PbCdSe2 (Cm)

PbCdSe2 was modelled from PbCdTe2 (Cm; itself made from PbTe by substitution) by replacing Te by Se.

Method
VASP relaxed the cell in PBEsol, with PBE PAW potentials (Se, Cd, Pb_d), a 450 eV cutoff, Gaussian smearing of 0.02 eV. That geometry also served for the hybrid HSE06 (VASP). A copy was also relaxed with the machine-learned potential PET-OMAD-S.

Computing times, on virtual CPUs of a shared server
Method | k-points | One run
PBEsol (VASP) | 6×4×6 | 4.9 min on 2 CPUs
MS2 (VASP) | 6×4×6 | 4.6 min on 8 CPUs
HSE06 (VASP) | 3×2×3 | 4.1 min on 12 CPUs
PET-OMAD-S | n/a | under 1 s on 1 CPU
One run is the wall time to compute the 12-atom cell from scratch, at fixed geometry with those k-points, plus any analysis of its bands, orbitals and charges, which differs between methods.

Spin-orbit coupling is left out of the properties listed below, though the crystal holds Pb. In PBEsol, the conduction edge lies off the points of symmetry and was only roughly located, which at times puts the electron mass 10% or more off.

Structure
data_PbCdSe2
_symmetry_space_group_name_H-M 'Cm'
_symmetry_Int_Tables_number 8
_cell_length_a 21.516
_cell_length_b 4.161
_cell_length_c 7.17
_cell_angle_alpha 90
_cell_angle_beta 109.38
_cell_angle_gamma 90
loop_
_atom_site_label
_atom_site_fract_x
_atom_site_fract_y
_atom_site_fract_z
Cd1 0.4121 0 0.0808
Cd2 0.2552 0 0.2571
Cd3 0.9174 0 0.5821
Se1 0.9869 0 0.9934
Se2 0.6742 0 0.3249
Se3 0.3408 0 0.6594
Se4 0.491 0 0.4827
Se5 0.1695 0 0.8519
Se6 0.8363 0 0.1858
Pb1 0.0842 0 0.4149
Pb2 0.7544 0 0.7542
Pb3 0.578 0 0.9129

Stability
At 0 K, PET-OMAD-S finds no imaginary vibration in a supercell of 24 atoms.

Properties
Band gap (eV): PBEsol gives 0.44, HSE06 gives 1.13
Formation energy (eV/atom): PBEsol gives −0.499, PET-OMAD-S gives −0.496
Volume per atom (Å³): PBEsol gives 25.23, PET-OMAD-S gives 25.20
Bulk modulus (GPa): PET-OMAD-S gives 57
Harmonic-mean electron mass (m_e): PBEsol gives 0.200

In PBEsol the gap is indirect; the valence edge is mainly Se p; the conduction edge is mainly Cd s and Pb p.